Crystal record: Ti2V2Pt (I4/mmm)

Ti2V2Pt was derived from Ti2V2Ir (I4/mmm) by replacing Ir by Pt.

Structure relaxed by r2SCAN in our DFT code. Relaxed separately: the hybrid HSE06 (our DFT code).

Computing times, on virtual CPUs of a shared AMD EPYC server
Method | k-points | One run
r2SCAN (our DFT code) | 13×13×13 | 76 s on 1 CPU
LAK (VASP) | 13×13×13 | not given
HSE06 (our DFT code) | 11×11×11 | 1.7 min on 12 CPUs
One run is the wall time to compute the 5-atom cell from scratch, at fixed geometry with those k-points, plus any analysis of its bands, orbitals and charges, which differs between methods.

The plasma energy is the unscreened one, from the bands' slopes on the Fermi surface, which was sampled on a fine grid of its own, and not on the k-mesh. It is not the plasmon's energy, which is shifted by transitions between bands. Among metals that have been measured, Drude fits to optical data mostly come within 10% of such values for simple and noble metals. They are up to about 40% lower for transition metals and their compounds, and lower still for strongly correlated ones. The mean over directions is a root mean square, and can be far from the value in any one direction: here the values in the basal plane and along c differ by a factor of up to 1.5. Spin-orbit coupling can matter with Pt: in tests on metals with 5d elements, it lowered the plasma energy by 5% typically and 17% at most. The resistivity is only the part that phonons cause in a perfect, ordered crystal, by the Boltzmann equation with harmonic phonons and no thermal expansion. In tests, half of 74 compounds measured 1.1 to 2 times r2SCAN's value, or 1.2 to 2.1 times PBEsol's, in part from their defects. A quarter measured more, carbides often several times as much, and a few about a third less than was computed. Spin-orbit coupling is left out, and can matter with Pt: in tests with Ta, W, Re, Ir and Pt, leaving it out put the resistivity 4 to 36% low. With a mean free path under about 3 nm a real metal's resistivity begins to saturate. That is left out, and may be why PBEsol puts titanium's and vanadium's about 25% high. Vanadium's is 60% high in r2SCAN, which makes its coupling too strong. The mean over directions is the inverse of the mean conductivity, and is near a polycrystal's value. HSE06 tends to make a metal's bands too wide and its moments too large, so a GGA is often nearer to measurement.

The crystal is tetragonal (I4/mmm). Its primitive cell in POSCAR format:
Ti2V2Pt
1.0
0 -3.1044 0
-3.1044 0 0
1.5522 -1.5522 -7.6676
Ti V Pt
2 2 1
Direct
0.3954 0.6046 0.2092
0.6046 0.3954 0.7908
0.2065 0.7935 0.5871
0.7935 0.2065 0.4129
0 0 0

Property | r2SCAN | HSE06
Formation energy (eV/atom) | −0.479 | −0.503
Volume per atom (Å³) | 14.78 | 14.64
Resistivity from phonons at 300 K (mean over directions), in μΩ cm | 37.8 | n/a
Drude plasma energy (mean over directions), in eV | 4.28 | n/a

It has no band gap in r2SCAN, and the states at the Fermi level are mainly V d and Ti d. It has none in HSE06 either. GAM in the program VASP disagrees on the formation energy, giving −0.347 eV/atom.

At 0 K, r2SCAN finds no imaginary vibration in a supercell of 320 atoms.